Relaxed structures: Fe3Ga

The amount of Ni in Fe3Ga was varied, by putting it in place of one Ga atom in cells of 32 and 16 atoms. In each cell the atoms and the lattice relaxed.

Fe3Ga (Fm-3m), spin-polarized, relaxed in vdW-DF2 (VASP):
{"group": "Fm-3m", "cell": {"a": 5.876}, "sites": [["Fe", "4a", 0, 0, 0], ["Fe", "8c", 0.25, 0.25, 0.25], ["Ga", "4b", 0, 0, 0.5]]}

Fe3Ga (Fm-3m), spin-polarized, relaxed in HSEsol (our DFT code) (doubtful):
{"group": "Fm-3m", "cell": {"a": 5.834}, "sites": [["Fe", "4a", 0, 0, 0], ["Fe", "8c", 0.25, 0.25, 0.25], ["Ga", "4b", 0, 0, 0.5]]}

Ni substituting for Ga in Fe3Ga (Fm-3m), 12.5% Ni, spin-polarized, relaxed in PBEsol (our DFT code):
{"group": "Fm-3m", "cell": {"a": 11.322}, "sites": [["Fe", "8c", 0.25, 0.25, 0.25], ["Fe", "24e", 0, 0, 0.2499], ["Fe", "32f", 0.1233, 0.1233, 0.3767], ["Fe", "32f", 0.1252, 0.1252, 0.1252], ["Ga", "4a", 0, 0, 0], ["Ga", "24d", 0, 0.25, 0.25], ["Ni", "4b", 0, 0, 0.5]]}

Ni substituting for Ga in Fe3Ga (Fm-3m), 12.5% Ni, spin-polarized, relaxed in vdW-DF2 (VASP):
{"group": "Fm-3m", "cell": {"a": 11.754}, "sites": [["Fe", "8c", 0.25, 0.25, 0.25], ["Fe", "24e", 0, 0, 0.2495], ["Fe", "32f", 0.1228, 0.1228, 0.3772], ["Fe", "32f", 0.1252, 0.1252, 0.1252], ["Ga", "4a", 0, 0, 0], ["Ga", "24d", 0, 0.25, 0.25], ["Ni", "4b", 0, 0, 0.5]]}

Ni substituting for Ga in Fe3Ga (Fm-3m), 12.5% Ni, spin-polarized, relaxed in r2SCAN (our DFT code) (doubtful):
{"group": "Fm-3m", "cell": {"a": 11.582}, "sites": [["Fe", "8c", 0.25, 0.25, 0.25], ["Fe", "24e", 0, 0, 0.2467], ["Fe", "32f", 0.1215, 0.1215, 0.3785], ["Fe", "32f", 0.1252, 0.1252, 0.1252], ["Ga", "4a", 0, 0, 0], ["Ga", "24d", 0, 0.25, 0.25], ["Ni", "4b", 0, 0, 0.5]]}

Ni substituting for Ga in Fe3Ga (Fm-3m), 25% Ni, spin-polarized, relaxed in PBEsol (our DFT code):
{"group": "Pm-3m", "cell": {"a": 5.663}, "sites": [["Fe", "1a", 0, 0, 0], ["Fe", "3c", 0, 0.5, 0.5], ["Fe", "8g", 0.2535, 0.2535, 0.2535], ["Ga", "3d", 0, 0, 0.5], ["Ni", "1b", 0.5, 0.5, 0.5]]}

Ni substituting for Ga in Fe3Ga (Fm-3m), 25% Ni, spin-polarized, relaxed in vdW-DF2 (VASP):
{"group": "Pm-3m", "cell": {"a": 5.877}, "sites": [["Fe", "1a", 0, 0, 0], ["Fe", "3c", 0, 0.5, 0.5], ["Fe", "8g", 0.2542, 0.2542, 0.2542], ["Ga", "3d", 0, 0, 0.5], ["Ni", "1b", 0.5, 0.5, 0.5]]}

Ni substituting for Ga in Fe3Ga (Fm-3m), 25% Ni, spin-polarized, relaxed in r2SCAN (our DFT code):
{"group": "Pm-3m", "cell": {"a": 5.784}, "sites": [["Fe", "1a", 0, 0, 0], ["Fe", "3c", 0, 0.5, 0.5], ["Fe", "8g", 0.2554, 0.2554, 0.2554], ["Ga", "3d", 0, 0, 0.5], ["Ni", "1b", 0.5, 0.5, 0.5]]}

Ni substituting for Ga in Fe3Ga (Fm-3m), 25% Ni, spin-polarized, relaxed in HSE06 (our DFT code) (doubtful):
{"group": "Pm-3m", "cell": {"a": 5.874}, "sites": [["Fe", "1a", 0, 0, 0], ["Fe", "3c", 0, 0.5, 0.5], ["Fe", "8g", 0.2552, 0.2552, 0.2552], ["Ga", "3d", 0, 0, 0.5], ["Ni", "1b", 0.5, 0.5, 0.5]]}

Ni substituting for Ga in Fe3Ga (Fm-3m), 25% Ni, spin-polarized, relaxed in HSEsol (our DFT code) (doubtful):
{"group": "Pm-3m", "cell": {"a": 5.799}, "sites": [["Fe", "1a", 0, 0, 0], ["Fe", "3c", 0, 0.5, 0.5], ["Fe", "8g", 0.2553, 0.2553, 0.2553], ["Ga", "3d", 0, 0, 0.5], ["Ni", "1b", 0.5, 0.5, 0.5]]}
